Relaxed structures: RhPd2

Films of RhPd2 with (100) faces were cut to different thicknesses. Each has the bulk's composition, and bare surfaces. Indices refer to the conventional cell of the ordered crystal (C2/m). On the cubic axes of the simpler crystal in which Rh and Pd aren't told apart, (100) is of the type {111}. The in-plane lattice was held at the bulk's, and all atoms relaxed.

The (100) surface of RhPd2 (C2/m), 6.7 Å film, relaxed in PBE (VASP):
6
Lattice="2.7738 0 0 0 4.7746 0 0 0 17.5542" pbc="T T F"
Pd 1.387 1.612 6.478
Rh 0 4.001 6.596
Pd 0 2.371 8.783
Pd 1.387 4.773 8.771
Rh 1.387 3.143 10.958
Pd 0 0.757 11.076

The (100) surface of RhPd2 (C2/m), 13.5 Å film, relaxed in PBE (VASP):
12
Lattice="2.7738 0 0 0 4.7746 0 0 0 24.2894" pbc="T T F"
Pd 1.387 1.601 6.464
Rh 0 3.987 6.611
Pd 0 2.377 8.799
Pd 1.387 4.752 8.783
Pd 0 0.759 11.023
Rh 1.387 3.126 11.057
Rh 1.387 1.613 13.232
Pd 0 3.979 13.267
Pd 0 2.362 15.49
Pd 1.387 4.762 15.507
Rh 0 0.752 17.678
Pd 1.387 3.138 17.825

The (100) surface of RhPd2 (C2/m), 20.2 Å film, relaxed in PBE (VASP):
18
Lattice="2.7738 0 0 0 4.7746 0 0 0 31.0246" pbc="T T F"
Pd 1.387 1.615 6.466
Rh 0 4.001 6.607
Pd 0 2.387 8.799
Pd 1.387 4.762 8.78
Pd 0 0.765 11.02
Rh 1.387 3.132 11.058
Rh 1.387 1.605 13.239
Pd 0 3.978 13.262
Pd 0 2.344 15.501
Pd 1.387 4.765 15.524
Rh 0 0.729 17.786
Pd 1.387 3.131 17.762
Pd 1.387 1.569 20.004
Rh 0 3.976 19.967
Pd 0 2.346 22.245
Pd 1.387 4.721 22.226
Rh 1.387 3.108 24.417
Pd 0 0.719 24.559
